Crystal record: InGa3Te4I4 (P1)

This crystal was derived from InTeI (C2/m) by replacing 75% of the In by Ga in an ordered pattern.

Structure relaxed by rVV10 in a DFT program. Relaxed separately: the hybrid HSE06+D3(BJ) and r2SCAN+D3(BJ).

Computing times, on virtual CPUs of a shared AMD EPYC server
Method | k-points | One run
rVV10 | 4×4×3 | 2.7 min on 1 CPU
r2SCAN+D3(BJ) | 4×4×3 | 1.7 min on 2 CPUs
HSE06+D3(BJ) | 2×2×2 | 64 s on 2 CPUs
One run is the wall time to compute the 12-atom cell from scratch, at fixed geometry with those k-points, plus any analysis of its bands, orbitals and charges, which differs between methods. Semilocal runs correct the energies, forces and stresses of HSE06+D3(BJ) for a coarse k-mesh, and a single run's time leaves them out.

Spin-orbit coupling is left out of the properties listed below, though the crystal holds I and Te. The formation energy's elemental references include the I2 molecule. HSE06+D3(BJ): In tests on layered crystals, this functional made a layer's own lattice about 1% too small, and put the layers about 3% too close. The HSE06+D3(BJ) k-mesh is coarse, which can put its gap about 0.05 eV off. The geometry comes from the rVV10 functional, which tends to make lattice constants too large, by up to about 3%.

The crystal is triclinic (P1). Its primitive cell in POSCAR format:
InGa3Te4I4
1.0
-4.6237 -2.1206 -6.3355
-7.9585 2.1488 0.2033
3.3252 4.2931 -6.5593
Ga In Te I
3 1 4 4
Direct
0.8816 0.7579 0.0607
0.1245 0.2374 0.9443
0.6209 0.7385 0.4427
0.3719 0.2714 0.5513
0.7141 0.54 0.087
0.2071 0.0316 0.5942
0.2882 0.4616 0.9226
0.798 0.9491 0.411
0.7802 0.9854 0.8969
0.2685 0.5091 0.3746
0.2233 0.0102 0.1098
0.7216 0.5078 0.6049

At 0 K, rVV10 finds no imaginary vibration at the zone centre. Its rVV10 energy of mixing from InTeI and GaTeI in the C2/m structure is +5 meV/atom.

Method | Band gap (eV) | Formation energy (eV/atom) | Volume per atom (Å³) | Bulk modulus (GPa)
rVV10 | 0.67 | −0.537 | 36.68 | 18
HSE06+D3(BJ) | 1.61 | −0.620 | 34.03 | 19
r2SCAN+D3(BJ) | 1.20 | −0.605 | 36.68 | 14

In rVV10 the gap is nearly direct in this ordered cell; the valence edge is mainly I p and Te p; the conduction edge is mainly Te p and Ga s.